Relaxed structures: La3Y2Au3

The outermost plane of Y on both faces of a (001) film of La3Y2Au3 was replaced by Sc, Gd or Tb. The film has 8 atoms in its cell. They relaxed, at the in-plane lattice that an earlier step gave it.

A (001) film of La3Y2Au3, about 11 Å thick (on the ordered crystal's own axes), relaxed in PBEsol (our DFT code):
8
Lattice="5.322 0 0 0 3.7024 0 0 0 23.0795" pbc="T T F"
Y 2.661 1.851 6.62
Au 2.661 0 8.731
La 0 1.851 9.047
Au 0 0 11.54
La 2.661 1.851 11.54
La 0 1.851 14.032
Au 2.661 0 14.348
Y 2.661 1.851 16.46

A (001) film of La3Y2Au3, about 11 Å thick (on the ordered crystal's own axes), relaxed in WC (SIESTA):
8
Lattice="5.322 0 0 0 3.7024 0 0 0 23.0795" pbc="T T F"
Y 2.661 1.851 6.669
Au 2.661 0 8.812
La 0 1.851 9.02
Au 0 0 11.54
La 2.661 1.851 11.54
La 0 1.851 14.06
Au 2.661 0 14.267
Y 2.661 1.851 16.41

A (001) film of La3Y2Au3, about 11 Å thick (on the ordered crystal's own axes), with Sc for the outermost Y, relaxed in PBEsol (our DFT code):
8
Lattice="5.322 0 0 0 3.7024 0 0 0 22.8409" pbc="T T F"
Sc 2.661 1.851 6.744
Au 2.661 0 8.63
La 0 1.851 8.908
Au 0 0 11.42
La 2.661 1.851 11.42
La 0 1.851 13.933
Au 2.661 0 14.211
Sc 2.661 1.851 16.096

A (001) film of La3Y2Au3, about 11 Å thick (on the ordered crystal's own axes), with Sc for the outermost Y, relaxed in WC (SIESTA):
8
Lattice="5.322 0 0 0 3.7024 0 0 0 22.8409" pbc="T T F"
Sc 2.661 1.851 6.838
Au 2.661 0 8.753
La 0 1.851 8.846
Au 0 0 11.42
La 2.661 1.851 11.42
La 0 1.851 13.995
Au 2.661 0 14.088
Sc 2.661 1.851 16.003

A (001) film of La3Y2Au3, about 11 Å thick (on the ordered crystal's own axes), with Gd for the outermost Y, spin-polarized, relaxed in PBEsol (our DFT code):
8
Lattice="5.322 0 0 0 3.7024 0 0 0 22.8409" pbc="T T F"
Gd 2.661 1.851 6.477
Au 2.661 0 8.663
La 0 1.851 8.912
Au 0 0 11.42
La 2.661 1.851 11.42
La 0 1.851 13.928
Au 2.661 0 14.178
Gd 2.661 1.851 16.364
